Relaxed structures: Cd3ZnSe2Te2

In Cd3ZnSe2Te2, one Cd atom in 12 (site 2 of 3) was replaced by Al, Cu or In. All runs used one cell of 32 atoms, in which the atoms and the lattice relaxed.

Cd3ZnSe2Te2 (Pm), relaxed in BEEF-vdW (VASP):
{"group": "Pm", "cell": {"a": 7.393, "b": 4.491, "c": 7.747, "beta": 90.29}, "sites": [["Cd", "1a", 0.5129, 0, 0.6775], ["Cd", "1a", 0.9916, 0, 0.3432], ["Cd", "1b", 0.0141, 0.5, 0.8282], ["Se", "1a", 0.8821, 0, 0.6739], ["Se", "1b", 0.3833, 0.5, 0.8411], ["Te", "1a", 0.3797, 0, 0.3225], ["Te", "1b", 0.8506, 0.5, 0.162], ["Zn", "1b", 0.4857, 0.5, 0.1517]]}

Cd3ZnSe2Te2 (Pm), relaxed in HSE06 (our DFT code):
{"group": "Pm", "cell": {"a": 7.25, "b": 4.414, "c": 7.622, "beta": 90.29}, "sites": [["Cd", "1a", 0.5124, 0, 0.6783], ["Cd", "1a", 0.9908, 0, 0.3439], ["Cd", "1b", 0.0141, 0.5, 0.8268], ["Se", "1a", 0.8818, 0, 0.6739], ["Se", "1b", 0.3833, 0.5, 0.8402], ["Te", "1a", 0.3795, 0, 0.3239], ["Te", "1b", 0.8523, 0.5, 0.1613], ["Zn", "1b", 0.4857, 0.5, 0.1517]]}

Al substituting for Cd (site 2 of 3) in Cd3ZnSe2Te2 (Pm), 1 in 12, relaxed in r2SCAN (our DFT code):
32
Lattice="-7.231 0 7.5617 7.259 0 7.5881 -7.245 8.8254 -0.0132" pbc="T T T"
Se -4.508 6.624 1.167
Se -1.084 0 2.45
Cd -3.522 4.451 2.46
Te -4.41 0 4.978
Cd -0.122 0 4.963
Cd -7.287 4.417 4.95
Cd -0.042 4.409 4.963
Te 2.704 0 5.114
Te -4.476 4.458 5.178
Te -1.056 6.641 6.316
Zn -3.698 2.233 6.407
Te -1.055 2.217 6.367
Zn -10.943 6.592 6.394
Te -8.3 6.608 6.354
Zn -3.695 6.69 6.437
Zn 3.55 2.135 6.45
Se -4.494 2.202 8.742
Se 2.891 2.043 8.894
Cd -7.165 2.215 8.867
Cd 0.167 2.171 8.915
Cd 0.08 6.61 8.88
Cd -7.078 6.655 8.902
Se -4.354 6.782 8.881
Cd -3.551 0 9.969
Se -0.872 0 10.026
Al 3.724 0 9.995
Se -8.066 4.436 10.015
Cd -3.508 4.374 10.035
Se -0.821 4.389 10.028
Cd 0 0 12.499
Te -4.462 4.367 12.753
Te -1.042 2.185 13.89

Al substituting for Cd (site 2 of 3) in Cd3ZnSe2Te2 (Pm), 1 in 12, relaxed in PBEsol (our DFT code):
32
Lattice="-7.1611 0 7.5008 7.1875 0 7.5257 -7.1743 8.7493 -0.0124" pbc="T T T"
Se -4.461 6.565 1.168
Se -1.046 0 2.424
Cd -3.489 4.413 2.445
Cd -0.12 0 4.921
Cd -7.217 4.378 4.907
Cd -0.042 4.371 4.919
Te -4.369 0 4.957
Te 2.678 0 5.073
Te -4.432 4.416 5.131
Te -1.042 2.199 6.313
Zn -10.841 6.538 6.345
Te -8.216 6.55 6.301
Te -1.044 6.582 6.262
Zn 3.509 2.122 6.397
Zn -3.667 2.211 6.358
Zn -3.665 6.627 6.385
Se -4.448 2.184 8.681
Se 2.856 2.051 8.818
Cd -7.095 2.198 8.791
Cd 0.164 2.152 8.838
Cd -7.01 6.597 8.826
Cd 0.08 6.551 8.803
Se -4.319 6.698 8.806
Cd -3.522 0 9.898
Se -0.865 0 9.942
Al 3.684 0 9.916
Se -7.989 4.399 9.93
Se -0.815 4.351 9.943
Cd -3.476 4.336 9.959
Cd 0 0 12.396
Te -4.419 4.333 12.644
Te -1.031 2.167 13.775

Al substituting for Cd (site 2 of 3) in Cd3ZnSe2Te2 (Pm), 1 in 12, relaxed in BEEF-vdW (VASP):
32
Lattice="-7.3802 0 7.7235 7.399 0 7.7411 -7.3896 8.9963 -0.0088" pbc="T T T"
Se -4.605 6.746 1.188
Se -1.126 0 2.504
Cd -3.586 4.539 2.531
Te -4.489 0 5.062
Cd -0.144 0 5.077
Cd -7.431 4.503 5.064
Cd -0.041 4.493 5.073
Te 2.742 0 5.209
Te -4.567 4.553 5.29
Te -1.076 6.773 6.44
Zn -3.774 2.284 6.537
Te -1.078 2.264 6.503
Zn -11.164 6.712 6.528
Te -8.468 6.733 6.494
Zn 3.624 2.16 6.579
Zn -3.765 6.836 6.57
Se -4.595 2.251 8.92
Cd -7.327 2.264 9.044
Se 2.951 2.064 9.084
Cd 0.163 2.199 9.099
Cd 0.062 6.732 9.053
Cd -7.227 6.798 9.09
Se -4.438 6.932 9.075
Cd -3.645 0 10.178
Se -0.907 0 10.244
Al 3.792 0 10.202
Se -8.226 4.528 10.233
Se -0.837 4.468 10.242
Cd -3.577 4.457 10.263
Cd 0.009 0 12.759
Te -4.557 4.444 13.023
Te -1.066 2.223 14.172

Al substituting for Cd (site 2 of 3) in Cd3ZnSe2Te2 (Pm), 1 in 12, relaxed in HSE06 (our DFT code):
32
Lattice="-7.2288 0 7.5892 7.2552 0 7.6142 -7.242 8.8554 -0.0125" pbc="T T T"
Se -4.507 6.646 1.179
Se -1.081 0 2.459
Cd -3.522 4.466 2.466
Te -4.405 0 4.992
Cd -0.125 0 4.978
Cd -7.285 4.43 4.972
Cd -0.043 4.425 4.984
Te 2.706 0 5.123
Te -4.471 4.469 5.184
Te -1.043 6.662 6.34
Zn -3.696 2.24 6.431
Te -1.041 2.223 6.385
Zn -10.938 6.615 6.418
Te -8.283 6.632 6.373
Zn 3.547 2.145 6.469
Zn -3.695 6.71 6.457
Se -4.494 2.209 8.781
Se 2.882 2.056 8.927
Cd -7.171 2.227 8.901
Cd 0.152 2.177 8.947
Cd 0.071 6.629 8.913
Cd -7.09 6.678 8.935
Se -4.36 6.799 8.915
Cd -3.554 0 10.004
Al 3.713 0 10.029
Se -0.869 0 10.07
Cd -3.509 4.39 10.067
Se -0.82 4.404 10.071
Se -8.062 4.451 10.059
Cd -0.002 0 12.549
Te -4.457 4.387 12.786
Te -1.029 2.193 13.942

Cu substituting for Cd (site 2 of 3) in Cd3ZnSe2Te2 (Pm), 1 in 12, relaxed in r2SCAN (our DFT code):
32
Lattice="-7.2073 0 7.5435 7.245 0 7.5791 -7.2262 8.6645 -0.0178" pbc="T T T"
Se -4.483 6.496 1.167
Cd -3.527 4.29 2.402
Se -1.067 0 2.469
Te -4.386 0 4.903
Cd -0.086 0 4.888
Cd -7.268 4.344 4.93
Cd -0.042 4.32 4.948
Te 2.723 0 5.116
Te -4.463 4.351 5.119
Te -1.064 6.514 6.344
Zn -3.722 2.116 6.376
Te -1.073 2.158 6.377
Zn -10.948 6.549 6.358
Te -8.299 6.507 6.359
Zn 3.522 2.133 6.499
Zn -3.705 6.531 6.481
Se -4.464 2.168 8.728
Se -4.363 6.652 8.84
Se 2.864 2.012 8.858
Cd -7.131 2.104 8.888
Cd 0.221 2.146 8.881
Cd -7.005 6.518 8.863
Cd 0.095 6.561 8.906
Cd -3.499 0 9.98
Se -0.845 0 10.032
Cu 3.725 0 9.981
Se -8.057 4.342 9.996
Se -0.83 4.322 10.014
Cd -3.508 4.374 9.964
Cd 0.067 0 12.5
Te -4.444 4.314 12.68
Te -1.045 2.151 13.905

Cu substituting for Cd (site 2 of 3) in Cd3ZnSe2Te2 (Pm), 1 in 12, relaxed in PBEsol (our DFT code):
32
Lattice="-7.143 0 7.4779 7.176 0 7.509 -7.1595 8.5773 -0.0155" pbc="T T T"
Se -4.443 6.432 1.162
Se -1.071 0 2.445
Cd -3.499 4.248 2.384
Te -4.342 0 4.844
Cd -0.082 0 4.84
Cd -7.201 4.302 4.884
Cd -0.042 4.275 4.9
Te 2.697 0 5.068
Te -4.423 4.307 5.071
Zn -3.696 2.089 6.318
Te -1.065 2.135 6.321
Te -8.224 6.443 6.305
Te -1.055 6.449 6.287
Zn -10.856 6.488 6.302
Zn 3.482 2.115 6.445
Zn -3.677 6.462 6.429
Se -4.426 2.146 8.656
Se 2.84 1.983 8.791
Cd -7.066 2.079 8.811
Cd 0.222 2.127 8.799
Cd -6.937 6.45 8.783
Cd 0.093 6.498 8.826
Se -4.32 6.594 8.775
Cd -3.469 0 9.897
Se -0.839 0 9.939
Cu 3.687 0 9.891
Se -7.988 4.298 9.904
Cd -3.482 4.329 9.877
Se -0.828 4.279 9.919
Cd 0.067 0 12.386
Te -4.406 4.27 12.564
Te -1.038 2.129 13.781

Cu substituting for Cd (site 2 of 3) in Cd3ZnSe2Te2 (Pm), 1 in 12, relaxed in BEEF-vdW (VASP):
32
Lattice="-7.3571 0 7.6972 7.3913 0 7.7294 -7.3742 8.8427 -0.0161" pbc="T T T"
Se -4.575 6.631 1.193
Se -1.085 0 2.521
Cd -3.601 4.378 2.458
Te -4.477 0 5.01
Cd -0.082 0 4.988
Cd -7.414 4.433 5.033
Cd -0.04 4.41 5.049
Te 2.78 0 5.218
Te -4.556 4.438 5.225
Zn -3.799 2.158 6.507
Te -1.095 2.202 6.497
Te -8.469 6.641 6.48
Te -1.088 6.647 6.467
Zn -11.174 6.685 6.491
Zn 3.592 2.176 6.629
Zn -3.783 6.667 6.613
Se -4.558 2.212 8.907
Se 2.913 2.058 9.033
Cd -7.16 6.65 9.035
Se -4.461 6.784 9.016
Cd -7.284 2.146 9.062
Cd 0.214 2.192 9.051
Cd 0.09 6.697 9.078
Cd -3.57 0 10.185
Se -0.86 0 10.237
Cu 3.797 0 10.182
Se -8.224 4.429 10.201
Se -0.85 4.413 10.217
Cd -3.584 4.464 10.172
Cd 0.069 0 12.758
Te -4.539 4.404 12.938
Te -1.071 2.196 14.181

Cu substituting for Cd (site 2 of 3) in Cd3ZnSe2Te2 (Pm), 1 in 12, relaxed in HSE06 (our DFT code):
32
Lattice="-7.2077 0 7.5831 7.2324 0 7.6065 -7.22 8.7082 -0.0117" pbc="T T T"
Se -4.478 6.533 1.188
Cd -3.532 4.312 2.407
Se -1.034 0 2.481
Te -4.391 0 4.944
Cd -0.087 0 4.914
Cd -0.05 4.342 4.97
Cd -7.27 4.366 4.958
Te 2.725 0 5.131
Te -4.461 4.368 5.131
Zn -3.734 2.124 6.414
Te -1.065 2.168 6.4
Te -8.285 6.54 6.388
Te -1.057 6.545 6.37
Zn -10.954 6.584 6.402
Zn 3.503 2.155 6.525
Zn -3.717 6.553 6.513
Se -4.466 2.175 8.783
Se 2.846 2.047 8.889
Cd -7.139 2.119 8.937
Cd 0.204 2.163 8.923
Cd -7.016 6.545 8.911
Cd 0.081 6.589 8.948
Se -4.374 6.662 8.877
Cd -3.504 0 10.028
Cu 3.716 0 10.022
Cd -3.52 4.396 10.002
Se -0.844 0 10.077
Se -0.837 4.345 10.062
Se -8.057 4.363 10.05
Cd 0.047 0 12.557
Te -4.449 4.34 12.726
Te -1.045 2.164 13.964

In substituting for Cd (site 2 of 3) in Cd3ZnSe2Te2 (Pm), 1 in 12, relaxed in r2SCAN (our DFT code):
32
Lattice="-7.2415 0 7.6008 7.2943 0 7.6509 -7.2679 8.8483 -0.025" pbc="T T T"
Se -4.454 6.639 1.21
Cd -3.531 4.439 2.449
Se -0.783 0 2.474
Cd -0.014 0 5.009
Cd -7.315 4.419 4.977
Cd -0.048 4.43 5.002
Te -4.495 4.409 5.147
Te -4.527 0 5.241
Te 2.802 0 5.184
Te -8.331 6.641 6.346
Te -1.063 2.208 6.371
Zn -3.718 6.615 6.434
Te -1.068 6.627 6.401
Zn -3.708 2.228 6.479
Zn 3.55 2.233 6.46
Zn -10.976 6.62 6.454
Se -4.428 2.209 8.836
Se 2.781 2.274 8.812
Se -4.487 6.574 8.787
Cd -7.098 2.229 8.911
Cd 0.099 2.227 8.933
Cd -7.169 6.621 8.908
Cd 0.17 6.619 8.936
Cd -3.501 0 10.07
Se -0.814 0 10.107
In 3.748 0 10.079
Se -8.094 4.413 10.086
Cd -3.504 4.409 10.075
Se -0.826 4.435 10.111
Cd -0.058 0 12.64
Te -4.468 4.439 12.773
Te -1.041 2.222 14.027

In substituting for Cd (site 2 of 3) in Cd3ZnSe2Te2 (Pm), 1 in 12, relaxed in PBEsol (our DFT code):
32
Lattice="-7.174 0 7.5359 7.2216 0 7.5811 -7.1978 8.7733 -0.0226" pbc="T T T"
Se -4.415 6.583 1.206
Se -0.787 0 2.449
Cd -3.499 4.403 2.434
Cd -7.244 4.38 4.933
Cd -0.019 0 4.964
Cd -0.046 4.393 4.955
Te 2.771 0 5.133
Te -4.451 4.375 5.104
Te -4.48 0 5.195
Te -1.051 2.191 6.313
Te -8.248 6.582 6.29
Te -1.055 6.572 6.34
Zn -3.676 2.213 6.423
Zn 3.513 2.209 6.401
Zn -10.873 6.56 6.4
Zn -3.685 6.564 6.378
Se 2.757 2.253 8.742
Se -4.441 6.52 8.72
Cd -7.036 2.211 8.832
Se -4.391 2.19 8.764
Cd -7.101 6.567 8.831
Cd 0.097 2.206 8.854
Cd 0.161 6.562 8.855
Cd -3.475 0 9.983
Se -0.812 0 10.014
In 3.701 0 9.997
Se -8.018 4.378 9.996
Cd -3.475 4.37 9.992
Se -0.82 4.395 10.019
Cd -0.058 0 12.522
Te -4.427 4.399 12.662
Te -1.031 2.201 13.899

In substituting for Cd (site 2 of 3) in Cd3ZnSe2Te2 (Pm), 1 in 12, relaxed in BEEF-vdW (VASP):
32
Lattice="-7.3966 0 7.7588 7.4395 0 7.7993 -7.4181 9.0272 -0.0203" pbc="T T T"
Se -4.557 6.775 1.236
Se -0.816 0 2.528
Cd -3.605 4.532 2.507
Cd -0.019 0 5.119
Cd -7.465 4.508 5.086
Cd -0.047 4.519 5.107
Te -4.614 0 5.337
Te 2.851 0 5.286
Te -4.59 4.502 5.257
Te -1.09 2.255 6.495
Te -8.508 6.772 6.475
Te -1.091 6.764 6.52
Zn -3.791 2.277 6.613
Zn 3.623 2.275 6.588
Zn -11.209 6.75 6.593
Zn -3.795 6.752 6.568
Se -4.535 2.252 9.015
Se 2.842 2.307 8.995
Se -4.576 6.72 8.975
Cd -7.265 2.276 9.087
Cd 0.092 2.269 9.105
Cd -7.326 6.758 9.085
Cd 0.153 6.752 9.107
Cd -3.581 0 10.282
Se -0.838 0 10.31
In 3.819 0 10.286
Se -8.266 4.506 10.296
Cd -3.583 4.495 10.286
Se -0.848 4.521 10.316
Cd -0.058 0 12.892
Te -4.569 4.525 13.036
Te -1.07 2.263 14.299

In substituting for Cd (site 2 of 3) in Cd3ZnSe2Te2 (Pm), 1 in 12, relaxed in HSE06 (our DFT code):
32
Lattice="-7.2494 0 7.6263 7.2982 0 7.6727 -7.2738 8.8739 -0.0232" pbc="T T T"
Se -4.465 6.66 1.22
Se -0.791 0 2.488
Cd -3.537 4.455 2.455
Cd -0.015 0 5.026
Cd -7.323 4.433 4.993
Cd -0.05 4.441 5.016
Te 2.805 0 5.191
Te -4.499 4.422 5.155
Te -4.532 0 5.251
Te -1.053 2.215 6.391
Te -1.056 6.646 6.418
Te -8.327 6.659 6.367
Zn -3.713 2.235 6.5
Zn 3.553 2.24 6.48
Zn -10.986 6.639 6.476
Zn -3.721 6.634 6.457
Se 2.783 2.28 8.848
Se -4.49 6.594 8.825
Cd -7.116 2.234 8.943
Se -4.44 2.214 8.87
Cd -7.181 6.639 8.939
Cd 0.093 2.235 8.962
Cd 0.158 6.64 8.966
Cd -3.509 0 10.1
Se -0.817 0 10.138
In 3.742 0 10.115
Se -8.104 4.427 10.121
Cd -3.513 4.419 10.104
Se -0.83 4.447 10.144
Cd -0.064 0 12.675
Te -4.474 4.452 12.804
Te -1.031 2.228 14.068
